Relaxed structures: NiCuAl

One point defect at a time was put into NiCuAl: Al vacancy; Al-on-Cu antisite. The perfect cell has 27 atoms. Its lattice was held, and the atoms relaxed.

A neutral Al vacancy in NiCuAl (Imm2), 27-atom cell, relaxed in PBE (VASP):
{"group": "Imm2", "cell": {"a": 8.242, "b": 9.906, "c": 8.066}, "sites": [["Al", "4c", 0.1847, 0.5, 0.4739], ["Al", "4d", 0, 0.3389, 0.0009], ["Al", "8e", 0.1647, 0.1776, 0.5054], ["Cu", "2a", 0, 0, 0.692], ["Cu", "4c", 0.1799, 0.5, 0.1683], ["Cu", "4d", 0, 0.3591, 0.6622], ["Cu", "8e", 0.1532, 0.1494, 0.161], ["Ni", "2a", 0, 0, 0.3673], ["Ni", "4c", 0.1811, 0.5, 0.8492], ["Ni", "4d", 0, 0.3324, 0.3291], ["Ni", "8e", 0.1625, 0.1843, 0.8283]]}

A neutral Al-on-Cu antisite in NiCuAl (Imm2), 27-atom cell, relaxed in PBE (VASP):
{"group": "Imm2", "cell": {"a": 8.242, "b": 9.906, "c": 8.066}, "sites": [["Al", "2b", 0, 0.5, 0.0157], ["Al", "2b", 0, 0.5, 0.6757], ["Al", "4c", 0.1663, 0, 0.502], ["Al", "4d", 0, 0.1677, 0.9896], ["Al", "8e", 0.1697, 0.3258, 0.4859], ["Cu", "4c", 0.1687, 0, 0.1594], ["Cu", "4d", 0, 0.1712, 0.6689], ["Cu", "8e", 0.166, 0.3286, 0.1701], ["Ni", "2b", 0, 0.5, 0.3514], ["Ni", "4c", 0.167, 0, 0.8341], ["Ni", "4d", 0, 0.1584, 0.3374], ["Ni", "8e", 0.1641, 0.343, 0.8377]]}
